Computed properties of Co2IrAg3Cu6 (Cmmm)

Co2IrAg3Cu6 was built from CoAgCu2 (P4/mmm; itself made from Cu by substitution) by replacing 33.3% of the Co by Ir in an ordered pattern.

Method
Our DFT code relaxed the cell in PBEsol, with our DFT code's soft PAW datasets, plane waves to 420 eV, Gaussian smearing of 0.1 eV. A copy was also relaxed with the hybrid HSE06 (our DFT code) and the machine-learned potential SevenNet-l3i5.

Computing times, on virtual CPUs of a shared AMD EPYC server
Method | k-points | One run
PBEsol (our DFT code) | 8×8×4 | 73 s on 2 CPUs
MS-PBEl (VASP) | 8×8×4 | not given
r2SCAN (our DFT code) | 8×8×4 | 72 s on 2 CPUs
HISS (our DFT code) | 8×8×4 | 1.8 min on 16 CPUs
HSE06 (our DFT code) | 8×8×4 | 76 s on 16 CPUs
SevenNet-l3i5 | n/a | under 1 s on 1 CPU
PBEsol+DMFT (w2dynamics) | 10×10×6 | not given
One run is the wall time to compute the 12-atom cell from scratch, at fixed geometry with those k-points, plus any analysis of its bands, orbitals and charges, which differs between methods. DMFT's k-points and times are for primitive cells, which can have fewer atoms, and one run covers its bands and all the iterations of its loop.

HSE06 tends to make a metal's bands too wide and its moments too large, so a GGA is often nearer to measurement. The density of states is a broadened average over interpolated bands, and can be 20% or more from the value at the Fermi level itself. Bulk Co2IrAg3Cu6 was computed with parallel spins. At its relaxed geometry under PBEsol, the lower of two antiparallel starts ends within 15 meV per magnetic atom, so the true order is left open.

Structure
data_Co2IrAg3Cu6
_symmetry_space_group_name_H-M 'Cmmm'
_symmetry_Int_Tables_number 65
_cell_length_a 3.751
_cell_length_b 11.188
_cell_length_c 7.34
_cell_angle_alpha 90
_cell_angle_beta 90
_cell_angle_gamma 90
loop_
_atom_site_label
_atom_site_fract_x
_atom_site_fract_y
_atom_site_fract_z
Ir1 0 0.5 0
Co1 0 0.1665 0
Cu1 0 0 0.2357
Cu2 0 0.3302 0.2299
Ag1 0 0.5 0.5
Ag2 0 0.1667 0.5

Stability
At 0 K, PBEsol finds no imaginary vibration at the zone centre. In PBEsol it is unstable against its elements.

Properties
Property | Method and value
Formation energy (eV/atom) | PBEsol gives 0.176, SevenNet-l3i5 gives 0.146
Spin moment per atom (μB) | PBEsol gives 0.34, HSE06 gives 0.43
Volume per atom (Å³) | PBEsol gives 12.84, SevenNet-l3i5 gives 13.60
Bulk modulus (GPa) | PBEsol gives 168, SevenNet-l3i5 gives 146
Density of states within 0.4 eV of E_F (states/eV per atom) | PBEsol gives 0.75, HSE06 gives 0.23

It has no band gap in PBEsol. It has none in HISS or HSE06 either. Dynamical mean-field theory (PBEsol+DMFT in w2dynamics; U = 7.3 eV and J = 0.88 eV on Co d) describes the paramagnet at 600 K. Such results depend on U and J. The paramagnet is a metal whose quasiparticles are damped, so its mass enhancement is rough. It has a mass enhancement of 4.8 and unscreened d moments of up to 1.5 μB.